Computed properties of Sr2Pt3LiSb4 (P-4m2)

Sr2Pt3LiSb4 was built from Sr2Pt3ZnSb4 (P-4m2) by replacing Zn by Li.

Our DFT code relaxed the cell in r2SCAN, with our DFT code's soft PAW datasets, plane waves to 500 eV, Gaussian smearing of 0.1 eV. A copy was also relaxed with PBEsol (our DFT code) and the machine-learned potential PET-OMat-S.

Computing times, on virtual CPUs of a shared AMD EPYC server
Method | k-points | One run
r2SCAN (our DFT code) | 7×7×3 | 73 s on 1 CPU
r2SCAN (VASP) | 7×7×3 | not given
PBEsol (our DFT code) | 7×7×3 | 40 s on 1 CPU
MS1 (VASP) | 7×7×3 | not given
r2SCAN+SOC (our DFT code) | 7×7×3 | 1.7 min on 2 CPUs
HISS+SOC (our DFT code) | 7×7×3 | 4 min on 16 CPUs
HSE06 (our DFT code) | 7×7×3 | 72 s on 6 CPUs
PET-OMat-S | n/a | under 1 s on 1 CPU
One run is the wall time to compute the 10-atom cell from scratch, at fixed geometry with those k-points, plus any analysis of its bands, orbitals and charges, which differs between methods.

The density of states is a broadened average over interpolated bands, and can be 20% or more from the value at the Fermi level itself.

The crystal is tetragonal (P-4m2). Its primitive cell in POSCAR format:
Sr2Pt3LiSb4
1.0
4.6489 0 0
0 4.6489 0
0 0 10.9211
Li Sr Sb Pt
1 2 4 3
Direct
0.5 0.5 0
0 0.5 0.2419
0.5 0 0.7581
0.5 0.5 0.5
0 0 0.5
0 0.5 0.8671
0.5 0 0.1329
0 0 0
0 0.5 0.6236
0.5 0 0.3764

Property | r2SCAN | PBEsol | PET-OMat-S
Formation energy (eV/atom) | −0.882 | −0.797 | −0.797
Volume per atom (Å³) | 23.60 | 23.07 | 24.01
Bulk modulus (GPa) | n/a | n/a | 71
Density of states at E_F (states/eV per atom) | 0.35 | 0.36 | n/a
Highest phonon at Γ (cm⁻¹) | n/a | 367 | 338

It has no band gap in r2SCAN, and the states at the Fermi level are mainly Sb p and Pt d. It has none in HISS+SOC or HSE06 either.

At 0 K, PBEsol finds no imaginary vibration at the zone centre.